Computed properties of HfNb3CN3 (P3m1)

This crystal was built from HfZr3CN3 (P3m1; itself made from ZrN by substitution) by replacing Zr by Nb.

How was it computed?
r2SCAN: meta-GGA DFT (our DFT code), gave the structure
PBEsol: plane-wave DFT (our DFT code), relaxed for itself

Computing times, on virtual CPUs of a shared AMD EPYC server
Method | k-points | One run
r2SCAN (our DFT code) | 14×14×4 | 66 s on 1 CPU
PBEsol (our DFT code) | 14×14×4 | 43 s on 1 CPU
r2SCAN-L (VASP) | 14×14×4 | not given
r2SCAN+SOC (our DFT code) | 14×14×4 | 2.6 min on 1 CPU
HSE06 (our DFT code) | 11×11×3 | 49 s on 4 CPUs
HISS+SOC (our DFT code) | 11×11×3 | 2.2 min on 16 CPUs
PBEsol+DMFT (w2dynamics) | 18×18×4 | not given
One run is the wall time to compute the 8-atom cell from scratch, at fixed geometry with those k-points, plus any analysis of its bands, orbitals and charges, which differs between methods. DMFT's k-points and times are for primitive cells, which can have fewer atoms, and one run covers its bands and all the iterations of its loop.

The formation energy's elemental references include diamond-cubic C. The resistivity is only the part that phonons cause in a perfect, ordered crystal, by the Boltzmann equation with harmonic phonons and no thermal expansion. In tests, half of 74 compounds measured 1.1 to 2 times r2SCAN's value, or 1.2 to 2.1 times PBEsol's, in part from their defects. A quarter measured more, carbides often several times as much, and a few about a third less than was computed. Spin-orbit coupling is left out, and can matter with Hf: in tests with Ta, W, Re, Ir and Pt, leaving it out put the resistivity 4 to 36% low. The mean over directions is the inverse of the mean conductivity, and is near a polycrystal's value.

Where are the atoms?
data_HfNb3CN3
_symmetry_space_group_name_H-M 'P3m1'
_symmetry_Int_Tables_number 156
_cell_length_a 3.045
_cell_length_b 3.045
_cell_length_c 10.974
_cell_angle_alpha 90
_cell_angle_beta 90
_cell_angle_gamma 120
loop_
_atom_site_label
_atom_site_fract_x
_atom_site_fract_y
_atom_site_fract_z
C1 0 0 0.4997
N1 0 0 0.9973
N2 0 0 0.2496
N3 0 0 0.7532
Nb1 0.6667 0.3333 0.377
Nb2 0.6667 0.3333 0.8749
Nb3 0.3333 0.6667 0.6212
Hf1 0.3333 0.6667 0.127

What is known of its stability?
At 0 K, r2SCAN finds no imaginary vibration in a supercell of 400 atoms.

What does the calculation predict?
Method | Formation energy (eV/atom) | Volume per atom (Å³) | Resistivity from phonons at 300 K (mean over directions), in μΩ cm | Bulk modulus (GPa)
r2SCAN | −1.267 | 11.02 | 51.4 | n/a
PBEsol | −1.260 | 10.80 | 38.0 | 315

It has no band gap in r2SCAN, and the states at the Fermi level are mainly Nb d and Hf d. It has none in HSE06 or HISS+SOC either. Dynamical mean-field theory (PBEsol+DMFT in w2dynamics; U = 3.1 eV and J = 0.48 eV on Nb d; a static U of 6 eV on N p) describes the paramagnet at 600 K. Such results depend on U and J, and some true Mott insulators stay metals. The paramagnet is a Fermi liquid. It has a mass enhancement of 1.0 and no large unscreened d moment.